Relaxed structures: TiPtSi

Biaxial strain was applied to TiPtSi in the (001) plane. Positive strain is tensile. The atoms and the rest of the lattice relaxed, so that the only stress is the imposed one.

TiPtSi (Pnma), -0.8% biaxial strain in the (001) plane, relaxed in PBE:
{"group": "Pnma", "cell": {"a": 6.323, "b": 3.786, "c": 7.441}, "sites": [["Pt", "4c", 0.149, 0.75, 0.4339], ["Si", "4c", 0.2431, 0.25, 0.6243], ["Ti", "4c", 0.0281, 0.75, 0.8258]]}

TiPtSi (Pnma), +0.8% biaxial strain in the (001) plane, relaxed in PBE:
{"group": "Pnma", "cell": {"a": 6.425, "b": 3.847, "c": 7.355}, "sites": [["Pt", "4c", 0.1481, 0.75, 0.436], ["Si", "4c", 0.2428, 0.25, 0.6235], ["Ti", "4c", 0.0265, 0.75, 0.8251]]}

TiPtSi (Pnma), +1.6% biaxial strain in the (001) plane, relaxed in PBE:
{"group": "Pnma", "cell": {"a": 6.476, "b": 3.878, "c": 7.315}, "sites": [["Pt", "4c", 0.1477, 0.75, 0.4369], ["Si", "4c", 0.2426, 0.25, 0.623], ["Ti", "4c", 0.0256, 0.75, 0.8248]]}

TiPtSi (Pnma), +1.6% biaxial strain in the (001) plane, other dimensions held, relaxed in PBE:
{"group": "Pnma", "cell": {"a": 6.476, "b": 3.878, "c": 7.396}, "sites": [["Pt", "4c", 0.1481, 0.75, 0.4358], ["Si", "4c", 0.2422, 0.25, 0.6232], ["Ti", "4c", 0.0261, 0.75, 0.8251]]}
